Relaxed structures: Ca5Ga2Al

One point defect at a time was put into Ca5Ga2Al: Ca vacancy (14-fold site); Ca vacancy (8-fold site); He interstitial. The perfect cell has 32 atoms. Its lattice was held, and the atoms relaxed.

A neutral Ca vacancy (14-fold site) in Ca5Ga2Al (Fmmm), 32-atom cell, relaxed in r2SCAN:
{"group": "C2/m", "cell": {"a": 11.337, "b": 14.875, "c": 11.337, "beta": 90.0}, "sites": [["Al", "4g", 0, 0.2645, 0], ["Al", "4h", 0, 0.2487, 0.5], ["Ca", "2b", 0, 0.5, 0], ["Ca", "2c", 0, 0, 0.5], ["Ca", "2d", 0, 0.5, 0.5], ["Ca", "8j", 0.065, 0.1344, 0.2373], ["Ca", "8j", 0.0685, 0.3564, 0.7476], ["Ca", "8j", 0.2372, 0.1354, 0.9366], ["Ca", "8j", 0.2491, 0.3573, 0.4297], ["Ga", "4i", 0.1395, 0.5, 0.2486], ["Ga", "4i", 0.1478, 0, 0.7398], ["Ga", "4i", 0.2395, 0.5, 0.8514], ["Ga", "4i", 0.2486, 0, 0.3613]]}

A neutral Ca vacancy (14-fold site) in Ca5Ga2Al (Fmmm), 32-atom cell, relaxed in PBEsol:
{"group": "C2/m", "cell": {"a": 11.218, "b": 14.656, "c": 11.218, "beta": 90.0}, "sites": [["Al", "4g", 0, 0.2658, 0], ["Al", "4h", 0, 0.2473, 0.5], ["Ca", "2b", 0, 0.5, 0], ["Ca", "2c", 0, 0, 0.5], ["Ca", "2d", 0, 0.5, 0.5], ["Ca", "8j", 0.0682, 0.1359, 0.2377], ["Ca", "8j", 0.0721, 0.3549, 0.7464], ["Ca", "8j", 0.2367, 0.1366, 0.934], ["Ca", "8j", 0.2481, 0.3557, 0.4256], ["Ga", "4i", 0.1364, 0.5, 0.2479], ["Ga", "4i", 0.1453, 0, 0.7403], ["Ga", "4i", 0.239, 0.5, 0.8536], ["Ga", "4i", 0.2487, 0, 0.3647]]}

A neutral Ca vacancy (8-fold site) in Ca5Ga2Al (Fmmm), 32-atom cell, relaxed in r2SCAN:
31
Lattice="-4.0082 4.0082 -7.4373 4.0082 -4.0082 -7.4373 -8.0164 -8.0164 0" pbc="T T T"
Ca -5.448 -6.622 -12.77
Ca -2.522 -1.401 -12.771
Al -3.901 -4.061 -11.151
Al -7.998 -8.005 -11.144
Ca -5.536 -1.528 -9.66
Ca -5.461 -9.469 -9.551
Ca -2.568 -6.576 -9.575
Ca -6.521 -5.446 -9.514
Ca -1.463 -2.556 -9.546
Ca -2.578 1.43 -9.545
Ca -8.01 -8.012 -7.455
Ga -8.901 -4.892 -7.47
Ga -0.806 -4.814 -7.55
Ga -7.157 -3.148 -7.454
Ga -3.173 -0.897 -7.477
Ga -4.906 0.836 -7.477
Ga -3.163 -8.87 -7.431
Ga -4.861 -7.171 -7.431
Ga 0.909 -3.099 -7.404
Ca -0.17 -7.904 -7.253
Ca -3.896 -4.178 -7.253
Ca -5.469 -1.46 -5.391
Ca -2.59 1.418 -5.366
Ca -5.408 -9.417 -5.311
Ca -6.622 -5.448 -5.333
Ca -1.401 -2.522 -5.334
Al -8.005 -7.998 -3.706
Al -4.061 -3.901 -3.714
Ca -5.446 -6.521 -2.076
Ca -2.556 -1.463 -2.109
Ca -8.012 -8.01 -0.017

A neutral Ca vacancy (8-fold site) in Ca5Ga2Al (Fmmm), 32-atom cell, relaxed in PBEsol:
31
Lattice="-3.9661 3.9661 -7.3278 3.9661 -3.9661 -7.3278 -7.9321 -7.9321 0" pbc="T T T"
Ca -5.363 -6.58 -12.563
Ca -2.513 -1.374 -12.567
Al -7.912 -7.923 -10.973
Al -3.869 -4.018 -10.984
Ca -5.462 -1.496 -9.557
Ca -2.568 -6.534 -9.45
Ca -5.378 -9.344 -9.417
Ca -6.484 -5.364 -9.398
Ca -1.416 -2.551 -9.419
Ca -2.58 1.386 -9.424
Ga -8.825 -4.859 -7.364
Ga -0.83 -4.796 -7.417
Ga -3.126 -0.913 -7.375
Ga -4.879 0.84 -7.375
Ga -3.102 -8.793 -7.312
Ca -7.931 -7.925 -7.337
Ga -4.827 -7.068 -7.312
Ga -7.056 -3.09 -7.343
Ga 0.917 -3.049 -7.281
Ca -0.133 -7.849 -7.178
Ca -3.883 -4.099 -7.178
Ca -5.386 -1.42 -5.287
Ca -2.587 1.379 -5.265
Ca -5.321 -9.287 -5.2
Ca -6.58 -5.363 -5.235
Ca -1.374 -2.513 -5.239
Al -4.018 -3.869 -3.656
Al -7.923 -7.912 -3.645
Ca -5.364 -6.484 -2.07
Ca -2.551 -1.416 -2.091
Ca -7.925 -7.931 -0.009

A neutral He interstitial in Ca5Ga2Al (Fmmm), 32-atom cell, relaxed in r2SCAN:
{"group": "Amm2", "cell": {"a": 11.337, "b": 11.337, "c": 14.875}, "sites": [["Al", "8f", 0.2501, 0.2497, 0.5], ["Ca", "4c", 0.1773, 0, 0.1086], ["Ca", "4c", 0.18, 0, 0.3918], ["Ca", "4c", 0.3139, 0, 0.8884], ["Ca", "4c", 0.3213, 0, 0.6098], ["Ca", "4d", 0, 0.1799, 0.6085], ["Ca", "4d", 0, 0.18, 0.8913], ["Ca", "4e", 0.5, 0.1766, 0.3904], ["Ca", "4e", 0.5, 0.1871, 0.1114], ["Ca", "8f", 0.2495, 0.2488, 0.25], ["Ga", "4c", 0.1079, 0, 0.749], ["Ga", "4c", 0.3916, 0, 0.247], ["Ga", "4d", 0, 0.1084, 0.2505], ["Ga", "4e", 0.5, 0.1083, 0.7536], ["He", "2b", 0.5, 0, 0.9991]]}

A neutral He interstitial in Ca5Ga2Al (Fmmm), 32-atom cell, relaxed in PBEsol:
{"group": "Amm2", "cell": {"a": 11.218, "b": 11.218, "c": 14.656}, "sites": [["Al", "8f", 0.2503, 0.2498, 0.5001], ["Ca", "4c", 0.1748, 0, 0.1074], ["Ca", "4c", 0.1779, 0, 0.393], ["Ca", "4c", 0.3154, 0, 0.8895], ["Ca", "4c", 0.3239, 0, 0.6089], ["Ca", "4d", 0, 0.1774, 0.8924], ["Ca", "4d", 0, 0.1777, 0.6071], ["Ca", "4e", 0.5, 0.1741, 0.3915], ["Ca", "4e", 0.5, 0.1858, 0.1106], ["Ca", "8f", 0.2494, 0.2489, 0.2501], ["Ga", "4c", 0.11, 0, 0.7487], ["Ga", "4c", 0.3895, 0, 0.2466], ["Ga", "4d", 0, 0.1106, 0.2507], ["Ga", "4e", 0.5, 0.1104, 0.7542], ["He", "2b", 0.5, 0, 0.9986]]}
